Crystal record: Fe7Rh4Ni3 (Pm)

Fe7Rh4Ni3 was modelled from Fe7Co4Ni3 (Pm; itself made from CoFe by substitution) by replacing Co by Rh.

The DFT code relaxed the cell in PBEsol, with the DFT code's soft PAW datasets, plane waves to 420 eV, Gaussian smearing of 0.1 eV.

Computing times, on virtual CPUs of a shared Intel Xeon (Granite Rapids) server
Method | k-points | One run
PBEsol | 6×9×4 | 2.1 min on 16 CPUs
One run is the wall time to compute the 14-atom cell from scratch, at fixed geometry with those k-points, plus any analysis of its bands, orbitals and charges, which differs between methods.

The density of states is a broadened average over interpolated bands, and can be 20% or more from the value at the Fermi level itself. The spins were started parallel, and another order may lie lower.

The crystal is monoclinic (Pm). Its primitive cell in extended XYZ format, in Å:
14
Lattice="-0.8123 0 -5.6836 0 3.5738 0 8.1202 0 0.0019" pbc="T T T"
Fe 7.235 0 -5.68
Fe 1.66 0 -4.887
Fe 4.092 0 -4.124
Fe 6.485 0 -3.239
Fe 0.763 0 -2.407
Fe 3.285 0 -1.594
Fe 5.709 0 -0.79
Rh -0.076 1.787 -4.019
Rh 2.446 1.787 -3.294
Rh 4.92 1.787 -2.447
Rh 1.636 1.787 -0.797
Ni 7.305 1.787 -1.561
Ni 4.107 1.787 -0.017
Ni 5.647 1.787 -4.914

Formation energy (eV/atom): PBEsol gives −0.003
Spin moment per atom (μB): PBEsol gives 1.45
Volume per atom (Å³): PBEsol gives 11.78
Density of states within 0.4 eV of E_F (states/eV per atom): PBEsol gives 1.15

It has no band gap in PBEsol, and the states at the Fermi level are mainly Fe d and Rh d. The machine-learned potential PET-OMat-S has no result, as it relaxes the parent to another structure.